Be2YNbSi2 (P-3m1)

The starting structure is that of ZrBeSi (P6_3/mmc), with Zr replaced by equal parts of Y and Nb in one ordered arrangement.

Method
GPAW relaxed the cell in PBEsol, with GPAW's PBE PAW data sets, plane waves to 500 eV, Gaussian smearing of 0.1 eV. A copy was also relaxed with the machine-learned potential MACE-MPA-0 and PBE (VASP).

Computing times, on virtual CPUs of a shared server
Method | k-points | One run
PBEsol (GPAW) | 11×11×5 | 2.3 min on 2 CPUs
PBE (VASP) | 11×11×5 | not given
r2SCAN (VASP) | 11×11×5 | not given
MACE-MPA-0 | n/a | under 1 s on 1 CPU
One run is the wall time to compute the 6-atom cell from scratch, at fixed geometry with those k-points, plus any analysis of its bands, orbitals and charges, which differs between methods.

The density of states is a broadened average over interpolated bands, and can be 20% or more from the value at the Fermi level itself.

Structure
data_Be2YNbSi2
_symmetry_space_group_name_H-M 'P-3m1'
_symmetry_Int_Tables_number 164
_cell_length_a 3.723
_cell_length_b 3.723
_cell_length_c 7.317
_cell_angle_alpha 90
_cell_angle_beta 90
_cell_angle_gamma 120
loop_
_atom_site_label
_atom_site_fract_x
_atom_site_fract_y
_atom_site_fract_z
Be1 0.3333 0.6667 0.2164
Si1 0.6667 0.3333 0.2323
Y1 0 0 0.5
Nb1 0 0 0

Properties
Method | Formation energy (eV/atom) | Volume per atom (Å³) | Bulk modulus (GPa) | Density of states at E_F (states/eV per atom)
PBEsol | −0.601 | 14.64 | n/a | 0.21
MACE-MPA-0 | −0.533 | 14.91 | 125 | n/a
PBE | n/a | 15.00 | n/a | 0.22

It has no band gap in PBEsol.

Stability
At 0 K, MACE-MPA-0 finds no imaginary vibration in a supercell of 24 atoms.